Relaxed structures: LaAlSi

In LaAlSi, every Al atom was replaced by Mg, Ti, Ni or Pt. Each began in the structure of LaAlSi, and the atoms and the lattice relaxed within its symmetry.

LaPtSi (I41md), relaxed in LDA (VASP):
{"group": "I4_1md", "cell": {"a": 4.212, "c": 14.378}, "sites": [["La", "4a", 0, 0, 0.3777], ["Pt", "4a", 0, 0, 0.7896], ["Si", "4a", 0, 0, 0.9577]]}

LaMgSi (I41md), held on the lattice of LaAlSi, relaxed in LDA (VASP):
{"group": "I4_1md", "cell": {"a": 4.246, "c": 14.535}, "sites": [["La", "4a", 0, 0, 0.3734], ["Mg", "4a", 0, 0, 0.7919], ["Si", "4a", 0, 0, 0.9597]]}
